Relaxed structures: Cd3Hg3STe5

One point defect at a time was put into Cd3Hg3STe5: Te vacancy (site 3 of 5); Te-on-Hg antisite (site 1 of 3); Cd interstitial. The perfect cell has 36 atoms. Its lattice was held, and the atoms relaxed.

Cd3Hg3STe5 (Cm), relaxed in r2SCAN:
{"group": "Cm", "cell": {"a": 16.949, "b": 4.574, "c": 10.847, "beta": 105.79}, "sites": [["Cd", "2a", 0.0556, 0.5, 0.1069], ["Cd", "2a", 0.2775, 0, 0.0609], ["Cd", "2a", 0.4445, 0.5, 0.3915], ["Hg", "2a", 0.1208, 0.5, 0.709], ["Hg", "2a", 0.2217, 0, 0.4629], ["Hg", "2a", 0.3797, 0.5, 0.7647], ["S", "2a", 0.237, 0.5, 0.595], ["Te", "2a", 0.0175, 0, 0.6558], ["Te", "2a", 0.0705, 0, 0.2672], ["Te", "2a", 0.1811, 0.5, 0.9819], ["Te", "2a", 0.3449, 0, 0.3291], ["Te", "2a", 0.3991, 0, 0.9251]]}

A neutral Te vacancy (site 3 of 5) in Cd3Hg3STe5 (Cm), 36-atom cell, relaxed in r2SCAN:
35
Lattice="-2.9433 0 10.4404 -8.4744 -6.8609 0.0065 8.4744 -6.8609 -0.0065" pbc="T T T"
Cd -3.931 -6.889 0.7
Cd 4.543 -4.545 0.694
Cd 4.607 -9.148 0.803
Cd 0.684 -11.993 0.861
Cd 0.684 -6.303 0.861
Cd 0.61 -2.287 1.218
Te -8.03 -6.909 2.971
Te 0.444 -4.526 2.964
Te -3.439 -11.369 3.472
Te -3.439 -6.927 3.472
Hg 1.012 -9.148 3.632
Te 4.499 -9.148 3.567
Cd 6.264 -7.013 4.034
Cd -2.21 -4.422 4.04
Cd -1.871 -9.148 4.227
Hg -5.849 -6.929 5.058
Hg 2.625 -4.506 5.051
S 2.308 -6.754 6.167
S -6.166 -4.681 6.174
S -6.142 -9.148 6.36
Te -10.178 -6.895 6.843
Te -1.704 -4.54 6.837
Te -1.357 -9.148 6.955
Hg 0.101 -11.686 7.375
Hg 0.101 -6.61 7.375
Hg -0.099 -2.287 7.449
Hg -3.996 -9.148 7.898
Hg 4.065 -6.854 7.999
Hg -4.409 -4.581 8.005
Te -4.421 -11.386 9.68
Te -4.421 -6.91 9.68
Te -4.433 -2.287 9.705
Te -8.315 -9.148 10.302
Te 0.246 -6.856 10.267
Te -8.228 -4.579 10.274

A neutral Te vacancy (site 3 of 5) in Cd3Hg3STe5 (Cm), 36-atom cell, relaxed in PBEsol:
35
Lattice="-2.9059 0 10.3472 -8.3823 -6.7851 0.002 8.3823 -6.7851 -0.002" pbc="T T T"
Cd -3.882 -6.823 0.733
Cd 4.5 -4.486 0.731
Cd 0.663 -11.885 0.831
Cd 4.507 -9.047 0.79
Cd 0.663 -6.209 0.831
Cd 0.579 -2.262 1.175
Te -7.967 -6.847 2.937
Te 0.415 -4.461 2.935
Te -3.354 -11.175 3.466
Te 4.402 -9.047 3.545
Te -3.354 -6.918 3.466
Hg 1.229 -9.047 3.886
Cd 6.156 -6.905 4.003
Cd -2.226 -4.403 4.005
Cd -1.599 -9.047 4.171
Hg -5.798 -6.853 4.948
Hg 2.584 -4.456 4.946
S 2.269 -6.691 6.079
S -6.113 -4.618 6.081
S -6.086 -9.047 6.273
Te -10.065 -6.826 6.767
Te -1.683 -4.483 6.765
Te -1.383 -9.047 6.938
Hg 0.079 -11.513 7.304
Hg 0.079 -6.581 7.304
Hg -0.067 -2.262 7.386
Hg -4.023 -9.047 7.854
Hg 4.033 -6.79 7.889
Hg -4.349 -4.518 7.892
Te -4.393 -11.285 9.576
Te -4.393 -6.808 9.576
Te -4.418 -2.262 9.607
Te -8.222 -9.047 10.208
Te 0.25 -6.757 10.17
Te -8.132 -4.552 10.172

A neutral Te-on-Hg antisite (site 1 of 3) in Cd3Hg3STe5 (Cm), 36-atom cell, relaxed in r2SCAN:
36
Lattice="-2.9433 0 10.4404 -8.4744 -6.8609 0.0065 8.4744 -6.8609 -0.0065" pbc="T T T"
Cd 4.496 -9.071 0.707
Cd -3.893 -6.861 0.672
Cd 4.496 -4.651 0.707
Cd 0.741 -11.54 1.104
Cd 0.609 -6.861 1.105
Cd 0.741 -2.182 1.104
Te 0.31 -9.21 2.683
Te 0.31 -4.512 2.683
Te -8.08 -6.861 2.888
Te -3.569 -11.511 3.502
Te -3.456 -6.861 3.461
Te -3.569 -2.211 3.502
Cd -2.095 -9.211 4.18
Cd -2.095 -4.511 4.18
Cd 6.442 -6.861 4.387
Hg 2.341 -9.089 4.632
Hg 2.341 -4.633 4.632
Hg -5.951 -6.861 4.744
S 1.769 -6.861 5.928
S -6.044 -9.192 6.115
S -6.044 -4.53 6.115
Te -1.55 -9.389 6.906
Te -1.55 -4.333 6.906
Te -10.073 -6.861 7.15
Hg -0.552 -6.861 7.306
Hg 0.311 -11.773 7.364
Hg 0.311 -1.949 7.364
Hg -4.166 -9.135 7.903
Hg -4.166 -4.587 7.903
Te 3.322 -6.861 8.1
Te -4.423 -6.861 9.59
Te -4.44 -11.412 9.744
Te -4.44 -2.31 9.744
Te 0.109 -6.861 10.206
Te -8.197 -9.161 10.278
Te -8.197 -4.56 10.278

A neutral Te-on-Hg antisite (site 1 of 3) in Cd3Hg3STe5 (Cm), 36-atom cell, relaxed in PBEsol:
36
Lattice="-2.9059 0 10.3472 -8.3823 -6.7851 0.002 8.3823 -6.7851 -0.002" pbc="T T T"
Cd 4.462 -8.981 0.7
Cd -3.84 -6.785 0.651
Cd 4.462 -4.589 0.7
Cd 0.752 -11.407 1.12
Cd 0.647 -6.785 1.072
Cd 0.752 -2.163 1.12
Te 0.331 -9.09 2.662
Te 0.331 -4.48 2.662
Te -7.997 -6.785 2.869
Te -3.438 -6.785 3.414
Te -3.532 -11.386 3.458
Te -3.532 -2.184 3.458
Cd -2.072 -9.106 4.103
Cd -2.072 -4.464 4.103
Cd 6.365 -6.785 4.358
Hg 2.321 -9.055 4.63
Hg 2.321 -4.515 4.63
Hg -5.9 -6.785 4.728
S 1.796 -6.785 5.873
S -6.002 -9.076 6.081
S -6.002 -4.495 6.081
Te -1.549 -9.264 6.814
Te -1.549 -4.306 6.814
Te -10.014 -6.785 7.091
Hg -0.457 -6.785 7.226
Hg 0.219 -11.574 7.296
Hg 0.219 -1.996 7.296
Hg -4.139 -9.051 7.849
Hg -4.139 -4.519 7.849
Te 3.312 -6.785 8.038
Te -4.348 -6.785 9.511
Te -4.361 -11.276 9.673
Te -4.361 -2.294 9.673
Te 0.158 -6.785 10.07
Te -8.1 -9.061 10.17
Te -8.1 -4.51 10.17

A neutral Cd interstitial in Cd3Hg3STe5 (Cm), 36-atom cell, relaxed in r2SCAN:
37
Lattice="-2.9433 0 10.4404 -8.4744 -6.8609 0.0065 8.4744 -6.8609 -0.0065" pbc="T T T"
Cd -3.895 -6.849 0.525
Cd 4.579 -4.585 0.518
Cd 4.582 -9.148 0.569
Cd 0.668 -11.437 1.098
Cd 0.668 -6.859 1.098
Cd 0.772 -2.287 1.104
Te -8.016 -6.873 2.736
Te 0.459 -4.562 2.729
Te 0.506 -9.148 2.763
Te -3.544 -11.42 3.307
Te -3.544 -6.876 3.307
Te -3.634 -2.287 3.376
Cd -2.034 -9.148 3.946
Cd 6.395 -6.872 3.921
Cd -2.079 -4.563 3.927
Hg -5.992 -6.909 4.76
Hg 2.482 -4.526 4.754
Cd 2.415 -9.148 4.894
S -6.212 -9.148 6.121
S 2.281 -6.704 6.086
S -6.193 -4.73 6.093
Te -1.723 -9.148 6.73
Te -10.161 -6.934 6.717
Te -1.686 -4.501 6.711
Hg -0.187 -11.544 7.298
Hg -0.187 -6.752 7.298
Hg -0.006 -2.287 7.32
Hg 1.61 -9.148 7.792
Hg -4.322 -9.148 7.882
Hg 4.153 -6.823 7.93
Hg -4.322 -4.612 7.936
Te -4.368 -11.415 9.602
Te -4.368 -6.881 9.602
Te -4.28 -2.287 9.667
Te -8.219 -9.148 10.148
Te 0.188 -6.852 10.175
Te -8.287 -4.583 10.182

A neutral Cd interstitial in Cd3Hg3STe5 (Cm), 36-atom cell, relaxed in PBEsol:
37
Lattice="-2.9059 0 10.3472 -8.3823 -6.7851 0.002 8.3823 -6.7851 -0.002" pbc="T T T"
Cd -3.853 -6.774 0.523
Cd 4.529 -4.535 0.521
Cd 4.528 -9.047 0.571
Cd 0.66 -11.308 1.083
Cd 0.66 -6.786 1.083
Cd 0.769 -2.262 1.098
Te 0.512 -9.047 2.737
Te -7.925 -6.794 2.707
Te 0.457 -4.514 2.705
Te -3.51 -11.292 3.277
Te -3.51 -6.802 3.277
Te -3.605 -2.262 3.345
Cd -2.004 -9.047 3.905
Cd 6.324 -6.798 3.881
Cd -2.058 -4.511 3.883
Hg -5.934 -6.844 4.722
Hg 2.449 -4.464 4.72
Cd 2.383 -9.047 4.866
S 2.256 -6.636 6.04
S -6.127 -4.673 6.042
S -6.143 -9.047 6.078
Te -10.052 -6.846 6.643
Te -1.67 -4.463 6.641
Te -1.69 -9.047 6.665
Hg -0.162 -11.405 7.228
Hg -0.162 -6.688 7.228
Hg -0.026 -2.262 7.249
Hg -4.264 -9.047 7.82
Hg 1.612 -9.047 7.756
Hg 4.115 -6.758 7.859
Hg -4.268 -4.551 7.861
Te -4.315 -11.293 9.517
Te -4.315 -6.8 9.517
Te -4.23 -2.262 9.582
Te -8.124 -9.047 10.045
Te 0.192 -6.777 10.075
Te -8.19 -4.531 10.077
